Relaxed structures: Hf3ZrSe8

In Hf3ZrSe8, every Zr atom was replaced by Ti, Nb or Sn. Each began in the structure of Hf3ZrSe8, and the atoms and the lattice relaxed within its symmetry.

Hf3ZrSe8 (C2/m), relaxed in LDA (GPAW):
{"group": "C2/m", "cell": {"a": 13.117, "b": 7.399, "c": 5.831, "beta": 90.0}, "sites": [["Hf", "2a", 0, 0, 0], ["Hf", "4f", 0.25, 0.25, 0.5], ["Se", "4i", 0.1733, 0, 0.2384], ["Se", "4i", 0.1744, 0.5, 0.2393], ["Se", "8j", 0.077, 0.2486, 0.7377], ["Zr", "2b", 0, 0.5, 0]]}

Hf3TiSe8 (C2/m), relaxed in LDA (GPAW):
{"group": "C2/m", "cell": {"a": 12.993, "b": 7.274, "c": 5.749, "beta": 90.21}, "sites": [["Hf", "2a", 0, 0, 0], ["Hf", "4f", 0.25, 0.25, 0.5], ["Se", "4i", 0.1705, 0.5, 0.7666], ["Se", "4i", 0.1744, 0, 0.768], ["Se", "8j", 0.0748, 0.2593, 0.26], ["Ti", "2b", 0, 0.5, 0]]}

Hf3SnSe8 (C2/m), relaxed in LDA (GPAW):
{"group": "C2/m", "cell": {"a": 13.002, "b": 7.566, "c": 5.83, "beta": 90.28}, "sites": [["Hf", "2a", 0, 0, 0], ["Hf", "4f", 0.25, 0.25, 0.5], ["Se", "4i", 0.1748, 0, 0.759], ["Se", "4i", 0.1814, 0.5, 0.7638], ["Se", "8j", 0.0754, 0.2404, 0.2664], ["Sn", "2b", 0, 0.5, 0]]}

Hf3TiSe8 (C2/m), held on the lattice of Hf3ZrSe8, relaxed in LDA (GPAW):
{"group": "C2/m", "cell": {"a": 13.121, "b": 7.403, "c": 5.828, "beta": 90.01}, "sites": [["Hf", "2a", 0, 0, 0], ["Hf", "4f", 0.25, 0.25, 0.5], ["Se", "4i", 0.1688, 0.5, 0.2436], ["Se", "4i", 0.1711, 0, 0.2434], ["Se", "8j", 0.0776, 0.2594, 0.7511], ["Ti", "2b", 0, 0.5, 0]]}
